Relaxed structures: LiCrRu2

Biaxial strain was applied to LiCrRu2 in the (001) plane. Positive strain is tensile. The atoms and the rest of the lattice relaxed, so that the only stress is the imposed one.

LiCrRu2 (Fm-3m), -1% biaxial strain in the (001) plane, relaxed in PBE (VASP):
{"group": "I4/mmm", "cell": {"a": 4.078, "c": 5.891}, "sites": [["Cr", "2a", 0, 0, 0], ["Li", "2b", 0, 0, 0.5], ["Ru", "4d", 0, 0.5, 0.25]]}

LiCrRu2 (Fm-3m), -0.5% biaxial strain in the (001) plane, relaxed in PBE (VASP):
{"group": "I4/mmm", "cell": {"a": 4.099, "c": 5.858}, "sites": [["Cr", "2a", 0, 0, 0], ["Li", "2b", 0, 0, 0.5], ["Ru", "4d", 0, 0.5, 0.25]]}

LiCrRu2 (Fm-3m), +0.5% biaxial strain in the (001) plane, relaxed in PBE (VASP):
{"group": "I4/mmm", "cell": {"a": 4.14, "c": 5.794}, "sites": [["Cr", "2a", 0, 0, 0], ["Li", "2b", 0, 0, 0.5], ["Ru", "4d", 0, 0.5, 0.25]]}

LiCrRu2 (Fm-3m), +1% biaxial strain in the (001) plane, relaxed in PBE (VASP):
{"group": "I4/mmm", "cell": {"a": 4.16, "c": 5.765}, "sites": [["Cr", "2a", 0, 0, 0], ["Li", "2b", 0, 0, 0.5], ["Ru", "4d", 0, 0.5, 0.25]]}

LiCrRu2 (Fm-3m), +1% biaxial strain in the (001) plane, relaxed in PBEsol (ABINIT):
{"group": "I4/mmm", "cell": {"a": 4.115, "c": 5.704}, "sites": [["Cr", "2a", 0, 0, 0], ["Li", "2b", 0, 0, 0.5], ["Ru", "4d", 0, 0.5, 0.25]]}

LiCrRu2 (Fm-3m), +1% biaxial strain in the (001) plane, relaxed in r2SCAN (GPAW):
{"group": "I4/mmm", "cell": {"a": 4.143, "c": 5.74}, "sites": [["Cr", "2a", 0, 0, 0], ["Li", "2b", 0, 0, 0.5], ["Ru", "4d", 0, 0.5, 0.25]]}

LiCrRu2 (Fm-3m), +1% biaxial strain in the (001) plane, other dimensions held, relaxed in PBE (VASP):
{"group": "I4/mmm", "cell": {"a": 4.16, "c": 5.825}, "sites": [["Cr", "2a", 0, 0, 0], ["Li", "2b", 0, 0, 0.5], ["Ru", "4d", 0, 0.5, 0.25]]}
